Crystal record: Ba2IrPtS6 (Fm-3m)

This crystal was derived from Ba2IrNiO6 (Fm-3m) by replacing Ni by Pt, then replacing O by S.

Method
r2SCAN: meta-GGA DFT (VASP), gave the structure
HSE06: hybrid DFT (VASP), at the r2SCAN geometry

Computing times, on virtual CPUs of a shared Intel Xeon server
Method | k-points | One run
r2SCAN (VASP) | 7×7×7 | not given
r2SCAN (GPAW) | 7×7×7 | 17 min on 8 CPUs
MS0 (VASP) | 7×7×7 | not given
LAK (VASP) | 7×7×7 | not given
HSE06 (VASP) | 6×6×6 | not given
HSEsol (VASP) | 6×6×6 | not given
One run is the wall time to compute the 10-atom cell from scratch, at fixed geometry with those k-points, plus any analysis of its bands, orbitals and charges, which differs between methods. HSE06 (VASP) takes its exact exchange from every second k-point along each axis. HSEsol (VASP) takes its exact exchange from every second k-point along each axis.

A machine-learned potential finds that this structure, once disturbed, distorts and gains at least 178 meV per atom. The formation energy's elemental references include the S8 molecule. HSE06 tends to make a metal's bands too wide and its moments too large, so a GGA is often nearer to measurement. The density of states is a broadened average over interpolated bands, and can be 20% or more from the value at the Fermi level itself.

Structure
The crystal is cubic (Fm-3m). Its primitive cell in JSON:
{"lattice_angstrom": [[0.0, 4.8095, 4.8095], [4.8095, 0.0, 4.8095], [4.8095, 4.8095, 0.0]], "species": ["S", "S", "S", "S", "S", "S", "Pt", "Ba", "Ba", "Ir"], "fractional": [[0.7487, 0.2513, 0.2513], [0.2513, 0.7487, 0.7487], [0.2513, 0.7487, 0.2513], [0.7487, 0.2513, 0.7487], [0.2513, 0.2513, 0.7487], [0.7487, 0.7487, 0.2513], [0.0, 0.0, 0.0], [0.25, 0.25, 0.25], [0.75, 0.75, 0.75], [0.5, 0.5, 0.5]]}

Properties
Method | Formation energy (eV/atom) | Volume per atom (Å³) | Density of states at E_F (states/eV per atom)
r2SCAN | −0.849 | 22.25 | 1.29
HSE06 | n/a | n/a | 0.85

It has no band gap in r2SCAN, and the states at the Fermi level are mainly S p and Ir d. It has none in HSE06 or HSEsol either. Local-orbital BLYP in the program SIESTA disagrees on the volume per atom, giving 24.41 Å³.

Stability
At 0 K, the machine-learned potential MACE-MPA-0 finds it unstable, with imaginary vibration at the zone centre (down to 173i cm⁻¹).